Fe2V4O13 (Fmmm)

The starting structure is that of V6O13 (Fmmm), with the V on one of its sites replaced by Fe.

Method
VASP relaxed the atoms and the lattice in PBE+U, with PBE PAW potentials (O, V_pv, Fe_pv), a 520 eV cutoff, Gaussian smearing of 0.05 eV, U = 3.25 eV on V d, U = 5.3 eV on Fe d and 6×6×6 k-points along the computed cell's own vectors. r2SCAN was run once at that geometry, with no U, from the same starting spins. The spins are collinear and spin–orbit coupling is left out, so no moment has an orbital part. An atom's moment is the part within a sphere round it, so the atoms' moments needn't add up to the cell's. In a test, such moments on V to Ni lay typically 0.2 to 0.4 μB from measured ordered moments. In a test, a search of spin orders like the one below ended with antiparallel spins for three in four known antiferromagnets, and with parallel ones for seven in eight ferromagnets.

Computing times, on virtual CPUs of a shared server
Method | k-points | Work | Runs | Total CPU time
PBE+U (VASP) | 6×6×6 | 1 cell of 19 atoms, relaxed | 5 | 7 h
r2SCAN (VASP) | 6×6×6 | 1 cell of 19 atoms, fixed geometry | 1 | 94 min
A total includes any relaxation, mostly from another method's geometry, and further runs for band edges, spin states, other properties or references, whose cells and meshes can differ.

A machine-learned potential finds that the relaxed structure, once disturbed, distorts and gains about 8 meV per atom or more. In a metal, r2SCAN tends to overstate moments. The PBE+U formation energy is against the pure elements, each relaxed by the same method but with no U on V or Fe. It includes the fitted corrections of Wang et al. (2021) that the Materials Project uses: −0.687 eV for each O, −1.700 eV for each V and −2.256 eV for each Fe. In a test on known compounds, such values lay typically 0.05 eV per atom from measured enthalpies, and over 0.18 in one case of ten. It doesn't show whether the crystal is stable against other compounds.

Results
Net spin moment of the 19-atom cell: PBE+U gives 10.00 μB, r2SCAN gives 9.97 μB
Formation energy: PBE+U gives −2.021 eV/atom
Volume: PBE+U gives 12.46 Å³ per atom

In PBE+U the state given has parallel spins, and no gap or one of under 0.1 eV. Its spins started with sizes of 3 μB on V and 5 μB on Fe. The crystal was first relaxed from a start with parallel spins, and two other patterns of signs were then tried at that geometry. The first state is the one given. The nearest other had antiparallel spins that cancel, and lay 10 meV per atom of Fe or V above it. An order that wasn't tried may lie lower. The relaxation kept the symmetry of the atoms and their starting spins. Any distortions of under 0.02 Å were then averaged out.

Structure
The crystal is orthorhombic (Fmmm). Its 19-atom cell in fractional coordinates:
a, b, c = 3.729, 6.222, 10.86 Å; α, β, γ = 87.05°, 99.88°, 107.43°
O 0.9547 0.7022 0.2073
O 0.7475 0.7022 0.7927
O 0.6836 0.3671 0
O 0.8773 0.3548 0.3997
O 0.3164 0.6329 0
O 0.5224 0.6452 0.3997
O 0.1227 0.6452 0.6003
O 0.199 0 0.398
O 0.4776 0.3548 0.6003
O 0 0 0
O 0.0453 0.2978 0.7927
O 0.801 0 0.602
O 0.2525 0.2978 0.2073
V 0.6717 0.7035 0.6399
V 0.0318 0.7035 0.3601
V 0.3283 0.2965 0.3601
V 0.9682 0.2965 0.6399
Fe 0.8494 0.6988 0
Fe 0.1506 0.3012 0

Spin moments in μB, in the same order of atoms:
PBE+U: −0.03 −0.03 0.07 −0.03 0.07 −0.03 −0.03 −0.11 −0.03 0.28 −0.03 −0.11 −0.03 0.40 0.40 0.40 0.40 4.09 4.09
r2SCAN: 0.00 0.00 0.18 −0.01 0.18 −0.01 −0.01 −0.09 −0.01 0.43 0.00 −0.09 0.00 0.40 0.40 0.40 0.40 3.75 3.75